Relaxed structures: SrCuSb

In SrCuSb, one Sb atom in 8 was replaced by Ge, As or Sn. All runs used one cell of 24 atoms, in which the atoms and the lattice relaxed.

As substituting for Sb in SrCuSb (P63/mmc), 1 in 8, relaxed in r2SCAN (VASP):
{"group": "P-6m2", "cell": {"a": 8.962, "c": 8.868}, "sites": [["As", "1b", 0, 0, 0.5], ["Cu", "1a", 0, 0, 0], ["Cu", "1f", "2/3", "1/3", 0.5], ["Cu", "3j", 0.5004, 0.0008, 0], ["Cu", "3k", 0.1594, 0.3189, 0.5], ["Sb", "1e", "2/3", "1/3", 0], ["Sb", "3j", 0.1666, 0.3332, 0], ["Sb", "3k", 0.0011, 0.5006, 0.5], ["Sr", "2h", "1/3", "2/3", 0.25], ["Sr", "6n", 0.329, 0.1645, 0.253]]}

As substituting for Sb in SrCuSb (P63/mmc), 1 in 8, relaxed in PBEsol (VASP):
{"group": "P-6m2", "cell": {"a": 8.876, "c": 8.739}, "sites": [["As", "1a", 0, 0, 0], ["Cu", "1b", 0, 0, 0.5], ["Cu", "1e", "2/3", "1/3", 0], ["Cu", "3j", 0.1596, 0.3192, 0], ["Cu", "3k", 0.5004, 0.0009, 0.5], ["Sb", "1f", "2/3", "1/3", 0.5], ["Sb", "3j", 0.0014, 0.5007, 0], ["Sb", "3k", 0.1666, 0.3333, 0.5], ["Sr", "2h", "1/3", "2/3", 0.25], ["Sr", "6n", 0.3289, 0.1644, 0.2469]]}

Sn substituting for Sb in SrCuSb (P63/mmc), 1 in 8, relaxed in r2SCAN (VASP):
{"group": "P-6m2", "cell": {"a": 8.999, "c": 8.997}, "sites": [["Cu", "1b", 0, 0, 0.5], ["Cu", "1c", "1/3", "2/3", 0], ["Cu", "3j", 0.3334, 0.1667, 0], ["Cu", "3k", 0.002, 0.501, 0.5], ["Sb", "1a", 0, 0, 0], ["Sb", "3j", 0.5005, 0.001, 0], ["Sb", "3k", 0.3338, 0.1669, 0.5], ["Sn", "1d", "1/3", "2/3", 0.5], ["Sr", "2i", "2/3", "1/3", 0.2499], ["Sr", "6n", 0.1678, 0.3356, 0.2496]]}

Sn substituting for Sb in SrCuSb (P63/mmc), 1 in 8, relaxed in PBEsol (VASP):
{"group": "P-6m2", "cell": {"a": 8.926, "c": 8.838}, "sites": [["Cu", "1b", 0, 0, 0.5], ["Cu", "1c", "1/3", "2/3", 0], ["Cu", "3j", 0.3335, 0.1667, 0], ["Cu", "3k", 0.0017, 0.5009, 0.5], ["Sb", "1a", 0, 0, 0], ["Sb", "3j", 0.5005, 0.001, 0], ["Sb", "3k", 0.3337, 0.1669, 0.5], ["Sn", "1d", "1/3", "2/3", 0.5], ["Sr", "2i", "2/3", "1/3", 0.2501], ["Sr", "6n", 0.1677, 0.3354, 0.2496]]}
